Hf2ZrTiS8 (I-4)

Hf2ZrTiS8 was built from HfO2 (P42/nmc) by replacing 50% of the Hf by Zr in an ordered pattern, then replacing 50% of the Zr by Ti in an ordered pattern, then replacing O by S.

We optimised the atoms and lattice with plane-wave PBEsol in GPAW, keeping the symmetry. For comparison we relaxed it with local-orbital PBE+U (SIESTA; U = 3.5 eV on Ti 3d) and the machine-learned potential SevenNet-l3i5.

Computing times, on virtual CPUs of a shared server
Method | k-points | One run
PBEsol (GPAW) | 6×6×6 | 3.7 min on 8 CPUs
PBE+U (SIESTA) | 6×6×6 | not given
r2SCAN (VASP) | 6×6×6 | not given
SevenNet-l3i5 | n/a | under 1 s on 1 CPU
One run is the wall time to compute the 12-atom cell from scratch, at fixed geometry with those k-points, plus any analysis of its bands, orbitals and charges, which differs between methods.

A machine-learned potential finds that this structure, once disturbed, distorts and gains at least 162 meV per atom. The formation energy's elemental references include the S8 molecule.

Property | PBEsol | PBE+U | SevenNet-l3i5
Band gap (eV) | 0.63 | 0.92 | n/a
Formation energy (eV/atom) | −1.329 | n/a | −1.261
Volume per atom (Å³) | 19.69 | 20.59 | 20.51
Harmonic-mean hole mass (m_e) | 0.48 | 0.54 | n/a

In PBEsol the gap is nearly direct; the valence edge is mainly S p; the conduction edge is mainly Ti d and Hf d.

At 0 K, SevenNet-l3i5 finds a vibration that is very soft or unstable.

The crystal is tetragonal (I-4). Its primitive cell in POSCAR format:
Hf2ZrTiS8
1.0
0 4.3204 6.3283
0 -4.3204 6.3283
4.3204 0 -6.3283
S Ti Hf Zr
8 1 2 1
Direct
0.6099 0.1249 0.045
0.0799 0.5649 0.955
0.6094 0.7129 0.5065
0.2064 0.1029 0.4935
0.4351 0.3901 0.515
0.8751 0.9201 0.485
0.2871 0.7936 0.8964
0.8971 0.3906 0.1036
0.75 0.25 0.5
0.25 0.75 0.5
0 0 0
0.5 0.5 0

Hf has 8 S at 2.47 to 2.97 Å; Zr has 8 S at 2.52 to 2.88 Å; Ti has 4 S at 2.30 Å.